MgBe3Cd2Se6 (P1)

MgBe3Cd2Se6 was built from Be2ZnSe3 (Cc) by replacing Zn by Cd, then replacing 25% of the Be by Mg in an ordered pattern.

How was it computed?
The geometry is from HSE06 (VASP, 450 eV cutoff). Values from r2SCAN (VASP) and the machine-learned potential SevenNet-l3i5 follow a separate relaxation.

Computing times, on virtual CPUs of a shared Intel Xeon server
Method | k-points | One run
HSE06 (VASP) | 3×3×3 | 6.8 min on 12 CPUs
r2SCAN (VASP) | 5×5×4 | 4.5 min on 2 CPUs
SCAN (VASP) | 5×5×4 | 8.9 min on 2 CPUs
mTASK (VASP) | 5×5×4 | 7.9 min on 1 CPU
TPSSh (VASP) | 3×3×2 | 3.1 min on 8 CPUs
SevenNet-l3i5 | n/a | under 1 s on 1 CPU
One run is the wall time to compute the 12-atom cell from scratch, at fixed geometry with those k-points, plus any analysis of its bands, orbitals and charges, which differs between methods. Semilocal runs correct the energies, forces and stresses of HSE06 (VASP) for a coarse k-mesh, and a single run's time leaves them out.

The HSE06 k-mesh is coarse, which can put its gap about 0.05 eV off.

Where are the atoms?
data_MgBe3Cd2Se6
_symmetry_space_group_name_H-M 'P1'
_symmetry_Int_Tables_number 1
_cell_length_a 6.857
_cell_length_b 6.866
_cell_length_c 6.871
_cell_angle_alpha 99.74
_cell_angle_beta 99.95
_cell_angle_gamma 119.94
loop_
_atom_site_label
_atom_site_fract_x
_atom_site_fract_y
_atom_site_fract_z
Mg1 0.5892 0.4234 0.007
Be1 0.4086 0.5884 0.5014
Be2 0.2587 0.742 0.9956
Be3 0.7522 0.2592 0.5043
Cd1 0.913 0.0864 0.9991
Cd2 0.0899 0.912 0.4947
Se1 0.228 0.0163 0.899
Se2 0.0454 0.2552 0.4029
Se3 0.4125 0.8695 0.3592
Se4 0.8952 0.4068 0.8556
Se5 0.5009 0.6914 0.8494
Se6 0.6698 0.5126 0.3982

What does the calculation predict?
Method | Band gap (eV) | Formation energy (eV/atom) | Volume per atom (Å³) | Bulk modulus (GPa)
HSE06 | 3.04 | −0.898 | 21.95 | n/a
r2SCAN | 2.59 | −0.911 | 22.06 | n/a
SevenNet-l3i5 | n/a | −0.782 | 22.63 | 54

In HSE06 the gap is direct; the valence edge is mainly Se p; the conduction edge is mainly Se s and Cd s. mTASK in the program VASP disagrees on the band gap, giving 3.88 eV.

What is known of its stability?
At 0 K, SevenNet-l3i5 finds no imaginary vibration at the zone centre. Its HSE06 energy of mixing from Be2CdSe3 and Mg2CdSe3 in the Cc structure is +22 meV/atom.